CuCoO2 (P4/mmm)

CuCoO2 was derived from PdNiO2 (P4/mmm; itself made from NiO by substitution) by replacing Ni by Mn, then replacing Pd by Cu, then replacing Mn by Co.

How was it computed?
The geometry is from PBE (VASP, 520 eV cutoff) under symmetry constraints.

Computing times, on virtual CPUs of a shared server
Method | k-points | Work | Runs | Total CPU time
PBE (VASP) | 9×9×9 | 4 cells of 8 atoms, relaxed | 24 | 1.8 h
This crystal was computed as one of a series. A total includes any relaxation, mostly from another method's geometry, and further runs for band edges, spin states, other properties or references, whose cells and meshes can differ.

A machine-learned potential finds that this structure, once disturbed, distorts and gains at least 24 meV per atom. PBE often misses the gap of magnetic compounds like this one. Bulk CuCoO2 was computed with one antiparallel order, which can lower its symmetry. At its relaxed geometry under PBE, the parallel order ends about 45 meV per magnetic atom lower, so the moment, gap and stability given are not the ground state's.

Where are the atoms?
{"space_group": "P4/mmm (No. 123)", "abc_angstrom": [2.894, 2.894, 4.611], "angles": [90, 90, 90], "sites": [["O", "1b", 0, 0, 0.5], ["O", "1c", 0.5, 0.5, 0], ["Co", "1d", 0.5, 0.5, 0.5], ["Cu", "1a", 0, 0, 0]]}

What does the calculation predict?
Property | PBE
Formation energy (eV/atom) | −0.489
Volume per atom (Å³) | 9.65

It has no band gap in PBE, and the states at the Fermi level are mainly Co d. In Quantum ESPRESSO, PBE gives a formation energy of −0.445 eV/atom. The machine-learned potential SevenNet-0 has no result, as it relaxes the parent to another structure.

What has been measured?
A sample of this composition has been made, with a cell that fits R-3m (quoted by Cerutti Torres et al., 2024).